Relaxed structures: WMoO6

In WMoO6, every W atom was replaced by Se, Te or Re. Each began in the structure of WMoO6, and the atoms and the lattice relaxed within its symmetry.

ReMoO6 (P6/mmm), unstable to distortion according to a learned potential, relaxed in PBEsol (VASP):
{"group": "P6/mmm", "cell": {"a": 7.357, "c": 7.566}, "sites": [["Mo", "3g", 0, 0.5, 0.5], ["O", "6i", 0, 0.5, 0.2467], ["O", "6l", 0.2149, 0.4298, 0], ["O", "6m", 0.2151, 0.4302, 0.5], ["Re", "3f", 0, 0.5, 0]]}

SeMoO6 (P6/mmm), held on the lattice of WMoO6, relaxed in PBEsol (VASP):
{"group": "P6/mmm", "cell": {"a": 7.394, "c": 7.599}, "sites": [["Mo", "3g", 0, 0.5, 0.5], ["O", "6i", 0, 0.5, 0.2482], ["O", "6l", 0.2016, 0.4032, 0], ["O", "6m", 0.2159, 0.4319, 0.5], ["Se", "3f", 0, 0.5, 0]]}
